Relaxed structures: Sr2CaF6

One point defect at a time was put into Sr2CaF6: Sr-on-Ca antisite; H interstitial; Cu interstitial. The perfect cell has 36 atoms. Its lattice was held, and the atoms relaxed.

A neutral Sr-on-Ca antisite in Sr2CaF6 (P-3m1), 36-atom cell, relaxed in LDA (Quantum ESPRESSO):
{"group": "P-3m1", "cell": {"a": 7.866, "c": 9.601}, "sites": [["Ca", "3e", 0, 0.5, 0], ["F", "2c", 0, 0, 0.2483], ["F", "2d", "1/3", "2/3", 0.0745], ["F", "2d", "1/3", "2/3", 0.583], ["F", "6i", 0.0003, 0.5001, 0.2382], ["F", "6i", 0.1673, 0.3346, 0.4156], ["F", "6i", 0.1715, 0.343, 0.9251], ["Sr", "1a", 0, 0, 0], ["Sr", "2d", "1/3", "2/3", 0.326], ["Sr", "6i", 0.1676, 0.3352, 0.6709]]}

A neutral H interstitial in Sr2CaF6 (P-3m1), 36-atom cell, spin-polarized, relaxed in LDA (Quantum ESPRESSO):
{"group": "P-3m1", "cell": {"a": 7.866, "c": 9.601}, "sites": [["Ca", "1a", 0, 0, 0], ["Ca", "3e", 0, 0.5, 0], ["F", "2c", 0, 0, 0.236], ["F", "2d", "1/3", "2/3", 0.0719], ["F", "2d", "1/3", "2/3", 0.5846], ["F", "6i", 0.0004, 0.5002, 0.763], ["F", "6i", 0.1667, 0.3334, 0.9278], ["F", "6i", 0.1679, 0.3359, 0.4149], ["H", "1b", 0, 0, 0.5], ["Sr", "2d", "1/3", "2/3", 0.3257], ["Sr", "6i", 0.1667, 0.3335, 0.6735]]}

A neutral Cu interstitial in Sr2CaF6 (P-3m1), 36-atom cell, spin-polarized, relaxed in LDA (Quantum ESPRESSO):
{"group": "P-3m1", "cell": {"a": 7.866, "c": 9.601}, "sites": [["Ca", "1a", 0, 0, 0], ["Ca", "3e", 0, 0.5, 0], ["Cu", "1b", 0, 0, 0.5], ["F", "2c", 0, 0, 0.2313], ["F", "2d", "1/3", "2/3", 0.0712], ["F", "2d", "1/3", "2/3", 0.5856], ["F", "6i", 0.0008, 0.5004, 0.7648], ["F", "6i", 0.1672, 0.3344, 0.9294], ["F", "6i", 0.1711, 0.3421, 0.4129], ["Sr", "2d", "1/3", "2/3", 0.3236], ["Sr", "6i", 0.1689, 0.3378, 0.6771]]}
